Relaxed structures: NiPtAg2Cu4

In NiPtAg2Cu4, every Cu atom was replaced by Co, Ru or Au. Each began in the structure of NiPtAg2Cu4, and the atoms and the lattice relaxed within its symmetry.

NiPtAg2Ru4 (P4/mmm), held on the lattice of NiPtAg2Cu4, relaxed in PBEsol:
{"group": "P4/mmm", "cell": {"a": 4.264, "c": 11.419}, "sites": [["Ag", "2h", 0.5, 0.5, 0.1202], ["Ag", "2h", 0.5, 0.5, 0.3701], ["Ni", "2g", 0, 0, 0.117], ["Pt", "2g", 0, 0, 0.367], ["Ru", "2e", 0, 0.5, 0.5], ["Ru", "2f", 0, 0.5, 0], ["Ru", "4i", 0, 0.5, 0.2386]]}
